Orthorhombic In3Se2 from first principles

The starting structure is a calculated one from the Alexandria database (agm005507623).

The geometry is from PBEsol (our DFT code, 420 eV cutoff) under symmetry constraints. Values from the machine-learned potential PET-MAD-S 1.6 follow a separate relaxation.

Computing times, on virtual CPUs of a shared AMD EPYC server
Method | k-points | One run
PBEsol (our DFT code) | 6×6×6 | 1.7 min on 1 CPU
r2SCAN-L (VASP) | 6×6×6 | not given
r2SCAN (GPAW) | 6×6×6 | not given
HSE06 (our DFT code) | 6×6×6 | 2.2 min on 12 CPUs
HSEsol (our DFT code) | 6×6×6 | 1.7 min on 12 CPUs
PET-MAD-S 1.6 | n/a | under 1 s on 1 CPU
One run is the wall time to compute the 10-atom cell from scratch, at fixed geometry with those k-points, plus any analysis of its bands, orbitals and charges, which differs between methods.

The density of states is a broadened average over interpolated bands, and can be 20% or more from the value at the Fermi level itself.

The crystal is orthorhombic (Fdd2). Its primitive cell in POSCAR format:
In3Se2
1.0
0 6.593 -3.1314
-6.067 0 -3.1314
-6.067 6.593 0
Se In
4 6
Direct
0.9802 0.7974 0.4089
0.7974 0.9802 0.8136
0.4364 0.8411 0.4526
0.8411 0.4364 0.2698
0.005 0.005 0.995
0.255 0.255 0.245
0.5526 0.3745 0.7284
0.3745 0.5526 0.3445
0.9055 0.5216 0.8755
0.5216 0.9055 0.6974

Property | PBEsol | PET-MAD-S 1.6
Formation energy (eV/atom) | −0.320 | −0.404
Volume per atom (Å³) | 25.05 | 26.31
Bulk modulus (GPa) | 40 | n/a
Density of states at E_F (states/eV per atom) | 0.20 | n/a
Shear modulus (GPa) | 15 | n/a
Debye temperature from elasticity (K) | 169 | n/a
Highest phonon at Γ (cm⁻¹) | 155 | 161

It has no band gap in PBEsol, and the states at the Fermi level are mainly Se p and In s. It has none in HSE06 or HSEsol either.

At 0 K, PBEsol finds no imaginary vibration at the zone centre, though PET-MAD-S 1.6 finds a vibration that is very soft or unstable.